Relaxed structures: Hg2Zn2SeTe3

In Hg2Zn2SeTe3, one Se atom in 4 was replaced by P, Cl or As. All runs used one cell of 32 atoms, in which the atoms and the lattice relaxed.

Hg2Zn2SeTe3 (R3m), relaxed in r2SCAN (our DFT code):
{"group": "R3m", "cell": {"a": 4.402, "c": 43.511}, "sites": [["Hg", "3a", 0, 0, 0.0053], ["Hg", "3a", 0, 0, 0.2476], ["Se", "3a", 0, 0, 0.8122], ["Te", "3a", 0, 0, 0.0696], ["Te", "3a", 0, 0, 0.3116], ["Te", "3a", 0, 0, 0.5543], ["Zn", "3a", 0, 0, 0.4937], ["Zn", "3a", 0, 0, 0.7558]]}

Hg2Zn2SeTe3 (R3m), relaxed in PBEsol (our DFT code):
{"group": "R3m", "cell": {"a": 4.37, "c": 43.078}, "sites": [["Hg", "3a", 0, 0, 0.7525], ["Hg", "3a", 0, 0, 0.9949], ["Se", "3a", 0, 0, 0.1876], ["Te", "3a", 0, 0, 0.4455], ["Te", "3a", 0, 0, 0.6883], ["Te", "3a", 0, 0, 0.9304], ["Zn", "3a", 0, 0, 0.2444], ["Zn", "3a", 0, 0, 0.5064]]}

Hg2Zn2SeTe3 (R3m), relaxed in vdW-DF2 (VASP):
{"group": "R3m", "cell": {"a": 4.603, "c": 45.556}, "sites": [["Hg", "3a", 0, 0, 0.7526], ["Hg", "3a", 0, 0, 0.9945], ["Se", "3a", 0, 0, 0.1881], ["Te", "3a", 0, 0, 0.4461], ["Te", "3a", 0, 0, 0.6884], ["Te", "3a", 0, 0, 0.9301], ["Zn", "3a", 0, 0, 0.2441], ["Zn", "3a", 0, 0, 0.5061]]}

Hg2Zn2SeTe3 (R3m), relaxed in HSE06 (our DFT code):
{"group": "R3m", "cell": {"a": 4.421, "c": 43.359}, "sites": [["Hg", "3a", 0, 0, 0.0044], ["Hg", "3a", 0, 0, 0.2476], ["Se", "3a", 0, 0, 0.8123], ["Te", "3a", 0, 0, 0.069], ["Te", "3a", 0, 0, 0.3119], ["Te", "3a", 0, 0, 0.5552], ["Zn", "3a", 0, 0, 0.4944], ["Zn", "3a", 0, 0, 0.7553]]}

P substituting for Se in Hg2Zn2SeTe3 (R3m), 1 in 4, relaxed in r2SCAN (our DFT code):
{"group": "R3m", "cell": {"a": 8.712, "c": 43.791}, "sites": [["Hg", "3a", 0, 0, 0.0072], ["Hg", "3a", 0, 0, 0.2485], ["Hg", "9b", 0.1674, 0.3349, 0.3399], ["Hg", "9b", 0.1681, 0.3362, 0.5807], ["P", "3a", 0, 0, 0.8114], ["Se", "9b", 0.167, 0.334, 0.1458], ["Te", "3a", 0, 0, 0.0703], ["Te", "3a", 0, 0, 0.3116], ["Te", "3a", 0, 0, 0.5538], ["Te", "9b", 0.1672, 0.3345, 0.6444], ["Te", "9b", 0.1674, 0.3348, 0.4029], ["Te", "9b", 0.1679, 0.3358, 0.8867], ["Zn", "3a", 0, 0, 0.4921], ["Zn", "3a", 0, 0, 0.7588], ["Zn", "9b", 0.0274, 0.5137, 0.4916], ["Zn", "9b", 0.1681, 0.3362, 0.0902]]}

P substituting for Se in Hg2Zn2SeTe3 (R3m), 1 in 4, relaxed in PBEsol (our DFT code):
{"group": "R3m", "cell": {"a": 8.645, "c": 43.362}, "sites": [["Hg", "3a", 0, 0, 0.007], ["Hg", "3a", 0, 0, 0.2483], ["Hg", "9b", 0.1672, 0.3344, 0.3397], ["Hg", "9b", 0.1682, 0.3363, 0.5807], ["P", "3a", 0, 0, 0.8116], ["Se", "9b", 0.0002, 0.5001, 0.8128], ["Te", "3a", 0, 0, 0.0703], ["Te", "3a", 0, 0, 0.3115], ["Te", "3a", 0, 0, 0.5539], ["Te", "9b", 0.1672, 0.3344, 0.6445], ["Te", "9b", 0.1675, 0.335, 0.4029], ["Te", "9b", 0.1679, 0.3357, 0.8867], ["Zn", "3a", 0, 0, 0.4922], ["Zn", "3a", 0, 0, 0.7586], ["Zn", "9b", 0.0258, 0.5129, 0.4915], ["Zn", "9b", 0.1681, 0.3361, 0.0901]]}

P substituting for Se in Hg2Zn2SeTe3 (R3m), 1 in 4, relaxed in vdW-DF2 (VASP):
{"group": "R3m", "cell": {"a": 9.116, "c": 45.852}, "sites": [["Hg", "3a", 0, 0, 0.0082], ["Hg", "3a", 0, 0, 0.2485], ["Hg", "9b", 0.168, 0.3359, 0.5805], ["Hg", "9b", 0.1681, 0.3362, 0.3399], ["P", "3a", 0, 0, 0.8105], ["Se", "9b", 0.1678, 0.3355, 0.1456], ["Te", "3a", 0, 0, 0.0712], ["Te", "3a", 0, 0, 0.3116], ["Te", "3a", 0, 0, 0.5534], ["Te", "9b", 0.1671, 0.3342, 0.4031], ["Te", "9b", 0.1679, 0.3358, 0.8862], ["Te", "9b", 0.168, 0.336, 0.6443], ["Zn", "3a", 0, 0, 0.4918], ["Zn", "3a", 0, 0, 0.7586], ["Zn", "9b", 0.0328, 0.5164, 0.4918], ["Zn", "9b", 0.1686, 0.3373, 0.0905]]}

P substituting for Se in Hg2Zn2SeTe3 (R3m), 1 in 4, relaxed in HSE06 (our DFT code):
{"group": "R3m", "cell": {"a": 8.745, "c": 43.774}, "sites": [["Hg", "3a", 0, 0, 0.0066], ["Hg", "3a", 0, 0, 0.2481], ["Hg", "9b", 0.1669, 0.3338, 0.3393], ["Hg", "9b", 0.1677, 0.3355, 0.5809], ["P", "3a", 0, 0, 0.8115], ["Se", "9b", 0.167, 0.334, 0.146], ["Te", "3a", 0, 0, 0.0698], ["Te", "3a", 0, 0, 0.3114], ["Te", "3a", 0, 0, 0.5546], ["Te", "9b", 0.1671, 0.3342, 0.6447], ["Te", "9b", 0.1673, 0.3345, 0.4024], ["Te", "9b", 0.1675, 0.3349, 0.8875], ["Zn", "3a", 0, 0, 0.4922], ["Zn", "3a", 0, 0, 0.7585], ["Zn", "9b", 0.0267, 0.5133, 0.4918], ["Zn", "9b", 0.1681, 0.3361, 0.0899]]}

Cl substituting for Se in Hg2Zn2SeTe3 (R3m), 1 in 4, relaxed in r2SCAN (our DFT code):
32
Lattice="8.9677 -0.0002 0.0002 4.484 -7.7529 -0.0292 -4.4842 2.5297 -14.3981" pbc="T T T"
Te 2.246 -3.927 -13.491
Te 6.695 -3.93 -13.49
Te 4.47 -0.051 -13.486
Te -0.015 0.014 -13.502
Hg 2.212 -3.88 -10.686
Hg 6.728 -3.875 -10.685
Hg 4.468 -0.19 -10.697
Hg -0.012 0.046 -10.694
Te -0.013 -2.58 -9.577
Te -2.315 1.25 -9.577
Te 2.288 1.253 -9.576
Te 4.47 -2.699 -9.52
Zn -1.638 0.847 -7.116
Zn 1.61 0.846 -7.117
Zn 4.47 -2.608 -6.895
Zn -0.012 -2.473 -6.944
Se 4.47 -5.253 -6.283
Se 2.178 -1.384 -6.266
Se 6.762 -1.385 -6.266
Cl 8.954 -4.723 -6.149
Zn 4.47 -5.216 -3.804
Zn 8.954 -5.006 -3.773
Zn 2.217 -1.258 -3.801
Zn 6.723 -1.258 -3.801
Te 4.47 0.098 -3.121
Te 2.271 -3.841 -3.001
Te 6.669 -3.841 -3.002
Te -0.014 -0.011 -2.959
Hg 8.954 -7.697 -0.317
Hg 4.472 -7.722 -0.151
Hg 2.248 -3.869 -0.156
Hg 6.692 -3.866 -0.157

Cl substituting for Se in Hg2Zn2SeTe3 (R3m), 1 in 4, relaxed in PBEsol (our DFT code):
32
Lattice="8.9013 -0.0001 0.0001 4.4507 -7.7002 -0.0321 -4.4508 2.5068 -14.2383" pbc="T T T"
Te -0.013 0.001 -13.363
Te 2.226 -3.905 -13.345
Te 6.65 -3.904 -13.345
Te 4.436 -0.044 -13.336
Hg 2.195 -3.855 -10.563
Hg 6.678 -3.858 -10.563
Hg 4.439 -0.184 -10.566
Hg -0.013 0.034 -10.582
Te -0.015 -2.564 -9.481
Te -2.292 1.24 -9.489
Te 2.266 1.238 -9.489
Te 4.437 -2.684 -9.425
Zn -1.598 0.824 -7.043
Zn 1.57 0.824 -7.043
Zn -0.012 -2.463 -6.857
Zn 4.437 -2.598 -6.813
Se 4.437 -5.196 -6.22
Se 2.171 -1.391 -6.201
Se 6.703 -1.391 -6.202
Cl 8.888 -4.701 -6.096
Zn 4.437 -5.172 -3.754
Zn 8.888 -4.976 -3.739
Zn 2.209 -1.249 -3.749
Zn 6.665 -1.249 -3.749
Te 4.437 0.098 -3.069
Te 2.254 -3.813 -2.966
Te 6.621 -3.813 -2.966
Te -0.014 -0.01 -2.937
Hg 8.889 -7.645 -0.292
Hg 4.438 -7.663 -0.166
Hg 2.219 -3.837 -0.153
Hg 6.654 -3.839 -0.153

Cl substituting for Se in Hg2Zn2SeTe3 (R3m), 1 in 4, relaxed in HSE06 (our DFT code):
32
Lattice="9.0222 -0.0001 0.0002 4.5112 -7.7862 -0.0356 -4.5114 2.5287 -14.3786" pbc="T T T"
Te 2.255 -3.953 -13.482
Te 6.739 -3.953 -13.482
Te 4.497 -0.071 -13.466
Te -0.014 -0.011 -13.521
Hg 2.234 -3.904 -10.663
Hg 6.759 -3.904 -10.663
Hg 4.497 -0.151 -10.655
Hg -0.014 -0.015 -10.726
Te -0.014 -2.618 -9.593
Te -2.29 1.238 -9.615
Te 2.263 1.238 -9.615
Te 4.497 -2.695 -9.549
Zn -1.629 0.835 -7.129
Zn 1.602 0.836 -7.129
Zn 4.498 -2.621 -6.89
Zn -0.011 -2.47 -6.935
Se 4.497 -5.28 -6.295
Se 2.191 -1.391 -6.268
Se 6.804 -1.391 -6.268
Cl 9.009 -4.728 -6.134
Zn 4.498 -5.243 -3.8
Zn 9.008 -5.034 -3.752
Zn 2.231 -1.262 -3.788
Zn 6.763 -1.262 -3.789
Te 4.497 0.093 -3.079
Te 2.283 -3.861 -2.986
Te 6.711 -3.861 -2.986
Te -0.014 -0.013 -2.928
Hg 9.009 -7.722 -0.273
Hg 4.497 -7.764 -0.12
Hg 2.251 -3.883 -0.144
Hg 6.744 -3.883 -0.144

As substituting for Se in Hg2Zn2SeTe3 (R3m), 1 in 4, relaxed in r2SCAN (our DFT code):
{"group": "R3m", "cell": {"a": 8.735, "c": 43.848}, "sites": [["As", "3a", 0, 0, 0.8121], ["Hg", "3a", 0, 0, 0.0068], ["Hg", "3a", 0, 0, 0.2497], ["Hg", "9b", 0.1682, 0.3363, 0.3397], ["Hg", "9b", 0.1685, 0.3371, 0.5804], ["Se", "9b", 0.1668, 0.3337, 0.1456], ["Te", "3a", 0, 0, 0.0701], ["Te", "3a", 0, 0, 0.3123], ["Te", "3a", 0, 0, 0.5539], ["Te", "9b", 0.1671, 0.3342, 0.4027], ["Te", "9b", 0.1672, 0.3344, 0.6442], ["Te", "9b", 0.1693, 0.3386, 0.8871], ["Zn", "3a", 0, 0, 0.4925], ["Zn", "3a", 0, 0, 0.7577], ["Zn", "9b", 0.0169, 0.5084, 0.492], ["Zn", "9b", 0.1679, 0.3357, 0.0899]]}

As substituting for Se in Hg2Zn2SeTe3 (R3m), 1 in 4, relaxed in PBEsol (our DFT code):
{"group": "R3m", "cell": {"a": 8.669, "c": 43.437}, "sites": [["As", "3a", 0, 0, 0.8124], ["Hg", "3a", 0, 0, 0.0066], ["Hg", "3a", 0, 0, 0.2494], ["Hg", "9b", 0.1679, 0.3358, 0.3395], ["Hg", "9b", 0.1685, 0.337, 0.5804], ["Se", "9b", 0.0002, 0.5001, 0.8126], ["Te", "3a", 0, 0, 0.07], ["Te", "3a", 0, 0, 0.3123], ["Te", "3a", 0, 0, 0.554], ["Te", "9b", 0.1671, 0.3343, 0.6443], ["Te", "9b", 0.1672, 0.3344, 0.4027], ["Te", "9b", 0.1692, 0.3384, 0.8871], ["Zn", "3a", 0, 0, 0.4925], ["Zn", "3a", 0, 0, 0.7576], ["Zn", "9b", 0.015, 0.5075, 0.4919], ["Zn", "9b", 0.1678, 0.3356, 0.0898]]}

As substituting for Se in Hg2Zn2SeTe3 (R3m), 1 in 4, relaxed in vdW-DF2 (VASP):
{"group": "R3m", "cell": {"a": 9.141, "c": 45.939}, "sites": [["As", "3a", 0, 0, 0.8114], ["Hg", "3a", 0, 0, 0.0076], ["Hg", "3a", 0, 0, 0.2503], ["Hg", "9b", 0.1687, 0.3375, 0.58], ["Hg", "9b", 0.1692, 0.3385, 0.3398], ["Se", "9b", 0.1674, 0.3348, 0.1453], ["Te", "3a", 0, 0, 0.0707], ["Te", "3a", 0, 0, 0.3127], ["Te", "3a", 0, 0, 0.5535], ["Te", "9b", 0.1668, 0.3337, 0.4029], ["Te", "9b", 0.1678, 0.3355, 0.6441], ["Te", "9b", 0.17, 0.34, 0.8868], ["Zn", "3a", 0, 0, 0.4924], ["Zn", "3a", 0, 0, 0.7576], ["Zn", "9b", 0.0191, 0.5096, 0.4922], ["Zn", "9b", 0.1683, 0.3365, 0.0901]]}

As substituting for Se in Hg2Zn2SeTe3 (R3m), 1 in 4, relaxed in HSE06 (our DFT code):
{"group": "R3m", "cell": {"a": 8.766, "c": 43.837}, "sites": [["As", "3a", 0, 0, 0.1878], ["Hg", "3a", 0, 0, 0.7508], ["Hg", "3a", 0, 0, 0.9938], ["Hg", "9b", 0.0015, 0.5007, 0.9942], ["Hg", "9b", 0.0029, 0.5014, 0.7527], ["Se", "9b", 0.0004, 0.5002, 0.1875], ["Te", "3a", 0, 0, 0.4453], ["Te", "3a", 0, 0, 0.6879], ["Te", "3a", 0, 0, 0.9305], ["Te", "9b", 0.0005, 0.5002, 0.9312], ["Te", "9b", 0.0007, 0.5003, 0.6888], ["Te", "9b", 0.004, 0.502, 0.4454], ["Zn", "3a", 0, 0, 0.2426], ["Zn", "3a", 0, 0, 0.5074], ["Zn", "9b", 0.0023, 0.5012, 0.2437], ["Zn", "9b", 0.1749, 0.3499, 0.8412]]}
